Relaxed structures: Cd5S3Se2

One point defect at a time was put into Cd5S3Se2: Se vacancy (site 2 of 2); Cd vacancy (site 5 of 5); S interstitial. The perfect cell has 30 atoms. Its lattice was held, and the atoms relaxed.

Cd5S3Se2 (Cm), relaxed in PBE (VASP):
{"group": "Cm", "cell": {"a": 7.393, "b": 4.269, "c": 17.626, "beta": 98.04}, "sites": [["Cd", "2a", 0.0012, 0, 0.0035], ["Cd", "2a", 0.0978, 0.5, 0.7936], ["Cd", "2a", 0.2001, 0, 0.6], ["Cd", "2a", 0.3022, 0.5, 0.4068], ["Cd", "2a", 0.3989, 0, 0.1967], ["S", "2a", 0.0502, 0, 0.1506], ["S", "2a", 0.2491, 0, 0.7474], ["S", "2a", 0.3514, 0.5, 0.5538], ["Se", "2a", 0.149, 0.5, 0.9472], ["Se", "2a", 0.4501, 0, 0.3504]]}

A neutral Se vacancy (site 2 of 2) in Cd5S3Se2 (Cm), 30-atom cell, relaxed in PBE (VASP):
29
Lattice="0 7.3933 0 -6.4028 -3.6967 0 -2.1343 1.2322 17.4529" pbc="T T T"
Cd -4.259 0.543 0.048
Cd -2.6 3.417 0.048
Cd -5.991 3.459 0.038
Se -6.401 -1.221 0.753
Se -2.143 6.154 0.753
Cd -6.398 -1.235 3.387
Cd -2.13 6.158 3.387
Cd -4.261 2.46 3.885
S -6.418 1.219 4.34
S -2.106 1.216 4.342
S -4.265 4.949 4.34
Cd -6.421 1.225 6.953
Cd -2.107 1.216 6.956
Cd -4.271 4.949 6.953
S -4.267 0.011 7.757
S -6.389 3.689 7.78
S -2.143 3.69 7.757
Cd -4.268 0 10.357
Cd -6.401 3.696 10.393
Cd -2.134 3.696 10.357
Se -6.402 -1.221 11.36
Se -4.259 2.459 11.361
Se -2.143 6.155 11.36
Cd -6.4 -1.213 14.084
Cd -4.257 2.458 14.08
Cd -2.15 6.149 14.084
S -2.106 1.216 14.89
S -6.403 1.267 14.899
S -4.298 4.911 14.899

A neutral S interstitial in Cd5S3Se2 (Cm), 30-atom cell, relaxed in PBE (VASP):
31
Lattice="0 7.3933 0 -6.4028 -3.6967 0 -2.1343 1.2322 17.4529" pbc="T T T"
Cd -4.263 0.057 0.022
Cd -2.167 3.825 0.3
Se -4.353 2.547 0.928
Se -6.362 -1.158 1.077
Se -2.129 -1.073 1.073
Cd -4.291 2.478 3.606
Cd -6.384 -1.217 3.725
Cd -2.13 6.218 3.736
S -4.254 4.926 4.427
S -6.4 1.26 4.451
S -2.154 1.291 4.453
Cd -6.402 1.22 7.012
Cd -2.172 1.236 7.015
Cd -4.302 4.883 6.974
S -4.281 -0.057 7.748
S -6.444 3.685 7.765
S -2.153 3.706 7.755
Cd -4.291 -0.188 10.299
Cd -6.503 3.635 10.32
Cd -2.189 3.706 10.301
Se -4.313 2.328 11.052
Se -6.505 -1.271 11.235
Se -2.154 6.108 11.426
Cd -4.296 2.183 13.674
S -4.694 4.723 13.825
Cd -6.67 -1.074 13.921
Cd -1.782 6.341 14.093
S -2.214 1.314 14.849
S -6.243 1.183 14.913
S -3.354 4.801 15.422
Cd -2.206 1.387 17.406
